Relaxed structures: ScSbSeTe2

In ScSbSeTe2, every Sb atom was replaced by As, In or Bi. Each began in the structure of ScSbSeTe2, and the atoms and the lattice relaxed within its symmetry.

ScSbSeTe2 (R-3m), relaxed in rev-vdW-DF2 (VASP):
{"group": "R-3m", "cell": {"a": 4.088, "c": 59.984}, "sites": [["Sb", "6c", 0, 0, 0.1977], ["Sc", "6c", 0, 0, 0.3059], ["Se", "3a", 0, 0, 0], ["Se", "3b", 0, 0, 0.5], ["Te", "6c", 0, 0, 0.1055], ["Te", "6c", 0, 0, 0.3874]]}

ScAsSeTe2 (R-3m), relaxed in r2SCAN+D3(BJ) (VASP):
{"group": "R-3m", "cell": {"a": 3.965, "c": 59.159}, "sites": [["As", "6c", 0, 0, 0.1948], ["Sc", "6c", 0, 0, 0.3046], ["Se", "3a", 0, 0, 0], ["Se", "3b", 0, 0, 0.5], ["Te", "6c", 0, 0, 0.1114], ["Te", "6c", 0, 0, 0.3897]]}

ScAsSeTe2 (R-3m), relaxed in rev-vdW-DF2 (VASP):
{"group": "R-3m", "cell": {"a": 3.974, "c": 58.666}, "sites": [["As", "6c", 0, 0, 0.1954], ["Sc", "6c", 0, 0, 0.3047], ["Se", "3a", 0, 0, 0], ["Se", "3b", 0, 0, 0.5], ["Te", "6c", 0, 0, 0.11], ["Te", "6c", 0, 0, 0.3902]]}

ScInSeTe2 (R-3m), relaxed in r2SCAN+D3(BJ) (VASP):
{"group": "R-3m", "cell": {"a": 4.063, "c": 59.791}, "sites": [["In", "6c", 0, 0, 0.1969], ["Sc", "6c", 0, 0, 0.3052], ["Se", "3a", 0, 0, 0], ["Se", "3b", 0, 0, 0.5], ["Te", "6c", 0, 0, 0.1098], ["Te", "6c", 0, 0, 0.388]]}

ScInSeTe2 (R-3m), relaxed in rev-vdW-DF2 (VASP):
{"group": "R-3m", "cell": {"a": 4.059, "c": 59.488}, "sites": [["In", "6c", 0, 0, 0.1972], ["Sc", "6c", 0, 0, 0.3054], ["Se", "3a", 0, 0, 0], ["Se", "3b", 0, 0, 0.5], ["Te", "6c", 0, 0, 0.1083], ["Te", "6c", 0, 0, 0.3883]]}

ScBiSeTe2 (R-3m), relaxed in r2SCAN+D3(BJ) (VASP):
{"group": "R-3m", "cell": {"a": 4.143, "c": 61.153}, "sites": [["Bi", "6c", 0, 0, 0.1981], ["Sc", "6c", 0, 0, 0.3061], ["Se", "3a", 0, 0, 0], ["Se", "3b", 0, 0, 0.5], ["Te", "6c", 0, 0, 0.1054], ["Te", "6c", 0, 0, 0.3857]]}

ScBiSeTe2 (R-3m), relaxed in rev-vdW-DF2 (VASP):
{"group": "R-3m", "cell": {"a": 4.144, "c": 60.653}, "sites": [["Bi", "6c", 0, 0, 0.1986], ["Sc", "6c", 0, 0, 0.3062], ["Se", "3a", 0, 0, 0], ["Se", "3b", 0, 0, 0.5], ["Te", "6c", 0, 0, 0.1041], ["Te", "6c", 0, 0, 0.3862]]}

ScAsSeTe2 (R-3m), held on the lattice of ScSbSeTe2, relaxed in r2SCAN+D3(BJ) (VASP):
{"group": "R-3m", "cell": {"a": 4.086, "c": 60.474}, "sites": [["As", "6c", 0, 0, 0.1938], ["Sc", "6c", 0, 0, 0.3052], ["Se", "3a", 0, 0, 0], ["Se", "3b", 0, 0, 0.5], ["Te", "6c", 0, 0, 0.1135], ["Te", "6c", 0, 0, 0.3876]]}

ScAsSeTe2 (R-3m), held on the lattice of ScSbSeTe2, relaxed in rev-vdW-DF2 (VASP):
{"group": "R-3m", "cell": {"a": 4.088, "c": 59.983}, "sites": [["As", "6c", 0, 0, 0.1944], ["Sc", "6c", 0, 0, 0.3052], ["Se", "3a", 0, 0, 0], ["Se", "3b", 0, 0, 0.5], ["Te", "6c", 0, 0, 0.1122], ["Te", "6c", 0, 0, 0.3881]]}
